Crystal record: Y2Pt2In (P4/mbm)

The starting structure is a calculated one from the Materials Cloud three-dimensional crystals database, as copied in the data set Massive Atomic Diversity.

How was it computed?
Structure relaxed by r2SCAN in our DFT code. Also run on that structure: the hybrid HSE06 (our DFT code). Relaxed separately: PBEsol (our DFT code) and the machine-learned potential PET-MAD-S 1.6.

Computing times, on virtual CPUs of a shared AMD EPYC server
Method | k-points | One run
r2SCAN (our DFT code) | 4×4×8 | 83 s on 1 CPU
r2SCAN (VASP) | 4×4×8 | not given
PBEsol (our DFT code) | 4×4×8 | 58 s on 1 CPU
SCAN+rVV10 (VASP) | 4×4×8 | not given
r2SCAN+SOC (our DFT code) | 4×4×8 | 1.7 min on 2 CPUs
HSE06 (our DFT code) | 4×4×8 | 94 s on 6 CPUs
PET-MAD-S 1.6 | n/a | under 1 s on 1 CPU
One run is the wall time to compute the 10-atom cell from scratch, at fixed geometry with those k-points, plus any analysis of its bands, orbitals and charges, which differs between methods.

HSE06 tends to make a metal's bands too wide and its moments too large, so a GGA is often nearer to measurement. The density of states is a broadened average over interpolated bands, and can be 20% or more from the value at the Fermi level itself.

Where are the atoms?
data_Y2Pt2In
_symmetry_space_group_name_H-M 'P4/mbm'
_symmetry_Int_Tables_number 127
_cell_length_a 7.766
_cell_length_b 7.766
_cell_length_c 3.643
_cell_angle_alpha 90
_cell_angle_beta 90
_cell_angle_gamma 90
loop_
_atom_site_label
_atom_site_fract_x
_atom_site_fract_y
_atom_site_fract_z
Y1 0.3295 0.1705 0
In1 0 0 0.5
Pt1 0.13 0.37 0.5

What does the calculation predict?
Property | Method and value
Formation energy (eV/atom) | r2SCAN gives −1.206, PBEsol gives −1.080, PET-MAD-S 1.6 gives −1.201
Volume per atom (Å³) | r2SCAN gives 21.97, PBEsol gives 21.37, PET-MAD-S 1.6 gives 22.06
Bulk modulus (GPa) | PBEsol gives 109, PET-MAD-S 1.6 gives 91
Density of states at E_F (states/eV per atom) | r2SCAN gives 0.50, HSE06 gives 0.41, PBEsol gives 0.53

It has no band gap in r2SCAN. It has none in HSE06 either. With 5×5×11 k-points in place of 4×4×8, r2SCAN gives a density of states at E_F of 0.61 states/eV per atom.

What is known of its stability?
At 0 K, PBEsol finds no imaginary vibration at the zone centre.